Relaxed structures: VRu2Fe

In VRu2Fe, one V atom in 8 was replaced by Mo or Ta. All runs used one cell of 32 atoms, in which the atoms and the lattice relaxed.

VRu2Fe (Fm-3m), spin-polarized, relaxed in PBEsol (VASP):
{"group": "Fm-3m", "cell": {"a": 5.908}, "sites": [["Fe", "4a", 0, 0, 0], ["Ru", "8c", 0.25, 0.25, 0.25], ["V", "4b", 0, 0, 0.5]]}

Mo substituting for V in VRu2Fe (Fm-3m), 1 in 8, spin-polarized, relaxed in PBEsol (VASP):
{"group": "Fm-3m", "cell": {"a": 11.846}, "sites": [["Fe", "8c", 0.25, 0.25, 0.25], ["Fe", "24e", 0, 0, 0.2509], ["Mo", "4b", 0, 0, 0.5], ["Ru", "32f", 0.1248, 0.1248, 0.1248], ["Ru", "32f", 0.1268, 0.1268, 0.3732], ["V", "4a", 0, 0, 0], ["V", "24d", 0, 0.25, 0.25]]}

Ta substituting for V in VRu2Fe (Fm-3m), 1 in 8, spin-polarized, relaxed in PBEsol (VASP):
{"group": "Fm-3m", "cell": {"a": 11.87}, "sites": [["Fe", "8c", 0.25, 0.25, 0.25], ["Fe", "24e", 0, 0, 0.2491], ["Ru", "32f", 0.1249, 0.1249, 0.1249], ["Ru", "32f", 0.1272, 0.1272, 0.3728], ["Ta", "4b", 0, 0, 0.5], ["V", "4a", 0, 0, 0], ["V", "24d", 0, 0.25, 0.25]]}
